Relaxed structures: K2TeCl6

In K2TeCl6 at 1 GPa, every Te atom was replaced by Sn or W. Each began in the structure of K2TeCl6, and the atoms and the lattice relaxed at 1 GPa within its symmetry.

K2SnCl6 (Fm-3m), at 1 GPa, relaxed in PBEsol (Quantum ESPRESSO):
{"group": "Fm-3m", "cell": {"a": 9.757}, "sites": [["Cl", "24e", 0, 0, 0.2492], ["K", "8c", 0.25, 0.25, 0.25], ["Sn", "4a", 0, 0, 0]]}

K2WCl6 (Fm-3m), at 1 GPa, relaxed in PBEsol (Quantum ESPRESSO):
{"group": "Fm-3m", "cell": {"a": 9.525}, "sites": [["Cl", "24e", 0, 0, 0.2468], ["K", "8c", 0.25, 0.25, 0.25], ["W", "4a", 0, 0, 0]]}
